Relaxed structures: Mo2Sb3

Films of Mo2Sb3 with (100) faces were cut to different thicknesses. Each has the bulk's composition, and bare surfaces. The in-plane lattice was held at the bulk's, and all atoms relaxed.

The (100) surface of Mo2Sb3 (C2/m), 5.9 Å film, relaxed in r2SCAN:
10
Lattice="10.4538 0 0 0 3.4138 0 0 0 17.1272" pbc="T T F"
Sb 2.462 0 6.443
Sb 5.798 1.707 6.815
Sb 10.023 1.707 6.848
Mo 7.888 0 7.773
Mo 3.349 1.707 8.454
Mo 0.828 0 8.673
Mo 6.744 1.707 9.354
Sb 4.608 0 10.279
Sb 8.833 0 10.312
Sb 1.715 1.707 10.685

The (100) surface of Mo2Sb3 (C2/m), 5.9 Å film, relaxed in PBEsol:
10
Lattice="10.3847 0 0 0 3.3517 0 0 0 17.1272" pbc="T T F"
Sb 2.426 0 6.432
Sb 5.721 1.676 6.849
Sb 9.951 1.676 6.844
Mo 7.829 0 7.757
Mo 3.314 1.676 8.455
Mo 0.836 0 8.672
Mo 6.705 1.676 9.37
Sb 4.584 0 10.283
Sb 8.813 0 10.278
Sb 1.724 1.676 10.695

The (100) surface of Mo2Sb3 (C2/m), 11.8 Å film, relaxed in r2SCAN:
20
Lattice="10.4538 0 0 0 3.4138 0 0 0 23.0501" pbc="T T F"
Sb 2.463 0 6.372
Sb 9.945 1.707 6.739
Sb 5.797 1.707 7.076
Mo 7.853 0 7.628
Mo 3.292 1.707 8.417
Mo 0.824 0 8.571
Mo 6.843 1.707 9.682
Sb 4.644 0 10.137
Sb 8.927 0 10.082
Sb 1.558 1.707 10.534
Sb 6.797 1.707 12.516
Sb 3.711 0 12.913
Sb 9.882 0 12.968
Mo 1.512 1.707 13.368
Mo 7.532 0 14.479
Mo 5.063 1.707 14.633
Mo 0.502 0 15.422
Sb 2.558 1.707 15.974
Sb 8.864 1.707 16.312
Sb 5.892 0 16.678

The (100) surface of Mo2Sb3 (C2/m), 11.8 Å film, relaxed in PBEsol:
20
Lattice="10.3847 0 0 0 3.3517 0 0 0 23.0501" pbc="T T F"
Sb 2.409 0 6.362
Sb 9.879 1.676 6.763
Sb 5.707 1.676 7.115
Mo 7.792 0 7.638
Mo 3.223 1.676 8.424
Mo 0.822 0 8.593
Mo 6.794 1.676 9.688
Sb 4.603 0 10.137
Sb 8.889 0 10.082
Sb 1.547 1.676 10.576
Sb 6.753 1.676 12.474
Sb 3.697 0 12.913
Sb 9.796 0 12.968
Mo 1.506 1.676 13.363
Mo 7.478 0 14.457
Mo 5.077 1.676 14.626
Mo 0.507 0 15.412
Sb 2.593 1.676 15.935
Sb 8.805 1.676 16.287
Sb 5.891 0 16.688

The (100) surface of Mo2Sb3 (C2/m), 17.8 Å film, relaxed in r2SCAN:
30
Lattice="10.4538 0 0 0 3.4138 0 0 0 28.973" pbc="T T F"
Sb 2.471 0 6.324
Sb 9.955 1.707 6.718
Sb 5.828 1.707 7.055
Mo 7.894 0 7.65
Mo 3.279 1.707 8.373
Mo 0.842 0 8.541
Mo 6.884 1.707 9.662
Sb 4.673 0 10.056
Sb 8.97 0 10.116
Sb 1.555 1.707 10.509
Sb 6.82 1.707 12.46
Sb 3.691 0 12.8
Sb 9.922 0 13.075
Mo 1.554 1.707 13.324
Mo 7.492 0 14.436
Mo 5.041 1.707 14.537
Mo 0.525 0 15.649
Sb 2.611 1.707 15.898
Sb 8.841 1.707 16.173
Sb 5.713 0 16.513
Sb 0.524 0 18.464
Sb 3.562 1.707 18.857
Sb 7.86 1.707 18.917
Mo 5.649 0 19.311
Mo 1.237 1.707 20.432
Mo 9.253 0 20.6
Mo 4.639 1.707 21.323
Sb 6.704 0 21.918
Sb 2.578 0 22.255
Sb 10.061 1.707 22.649

The (100) surface of Mo2Sb3 (C2/m), 17.8 Å film, relaxed in PBEsol:
30
Lattice="10.3847 0 0 0 3.3517 0 0 0 28.973" pbc="T T F"
Sb 2.412 0 6.338
Sb 9.886 1.676 6.755
Sb 5.737 1.676 7.107
Mo 7.829 0 7.67
Mo 3.219 1.676 8.398
Mo 0.829 0 8.577
Mo 6.825 1.676 9.682
Sb 4.627 0 10.075
Sb 8.921 0 10.13
Sb 1.541 1.676 10.564
Sb 6.767 1.676 12.436
Sb 3.671 0 12.814
Sb 9.827 0 13.076
Mo 1.539 1.676 13.341
Mo 7.424 0 14.429
Mo 5.026 1.676 14.544
Mo 0.526 0 15.632
Sb 2.623 1.676 15.897
Sb 8.779 1.676 16.159
Sb 5.683 0 16.537
Sb 0.525 0 18.409
Sb 3.529 1.676 18.843
Sb 7.823 1.676 18.898
Mo 5.625 0 19.291
Mo 1.237 1.676 20.396
Mo 9.231 0 20.575
Mo 4.621 1.676 21.303
Sb 6.713 0 21.866
Sb 2.564 0 22.218
Sb 10.038 1.676 22.635
